Monoclinic ScGaSb2S6 from first principles

ScGaSb2S6 was built from ScBiS3 (P21/m) by replacing 50% of the Sc by Ga in an ordered pattern, then replacing Bi by Sb.

PBEsol: plane-wave DFT (our DFT code), gave the structure
HSE06: hybrid DFT (our DFT code), at the PBEsol geometry
r2SCAN: meta-GGA DFT (our DFT code), relaxed for itself

Computing times, on virtual CPUs of a shared AMD EPYC server
Method | k-points | One run
PBEsol (our DFT code) | 5×7×3 | 41 s on 1 CPU
r2SCAN (our DFT code) | 5×7×3 | 46 s on 1 CPU
v2-sregTM (VASP) | 5×7×3 | not given
HSE06 (our DFT code) | 3×4×2 | 69 s on 1 CPU
DD-RSH-CAM (our DFT code) | 3×4×2 | 92 s on 1 CPU
One run is the wall time to compute the 10-atom cell from scratch, at fixed geometry with those k-points, plus any analysis of its bands, orbitals and charges, which differs between methods. One run of DD-RSH-CAM (our DFT code) leaves out the run for its permittivity.

Spin-orbit coupling is left out of the properties listed below, though the crystal holds Sb. The formation energy's elemental references include the S8 molecule.

data_ScGaSb2S6
_symmetry_space_group_name_H-M 'Pm'
_symmetry_Int_Tables_number 6
_cell_length_a 6.252
_cell_length_b 3.646
_cell_length_c 10.862
_cell_angle_alpha 90
_cell_angle_beta 106.24
_cell_angle_gamma 90
loop_
_atom_site_label
_atom_site_fract_x
_atom_site_fract_y
_atom_site_fract_z
S1 0.208 0 0.6723
S2 0.8588 0.5 0.3669
S3 0.7585 0 0.0523
S4 0.2068 0.5 0.9477
S5 0.3268 0 0.3734
S6 0.6901 0.5 0.6157
Ga1 0.708 0 0.4653
Sc1 0.2608 0.5 0.5273
Sb1 0.9608 0 0.8215
Sb2 0.0214 0.5 0.1576

Property | PBEsol | HSE06 | r2SCAN
Band gap (eV) | 0.78 | 1.50 | 1.59
Formation energy (eV/atom) | −0.748 | n/a | −0.851
Volume per atom (Å³) | 23.77 | n/a | 26.10
Mean static permittivity | n/a | n/a | 18.2
Bulk modulus (GPa) | 30 | n/a | 21

In PBEsol the gap is indirect; the valence edge is mainly S p. Local-orbital LDA in the program CP2K has no result, as its relaxation didn't settle in 14 steps. The machine-learned potential PET-OMAD-S+D3(BJ) has no result, as it relaxes the parent to another structure.

At 0 K, PBEsol finds no imaginary vibration at the zone centre.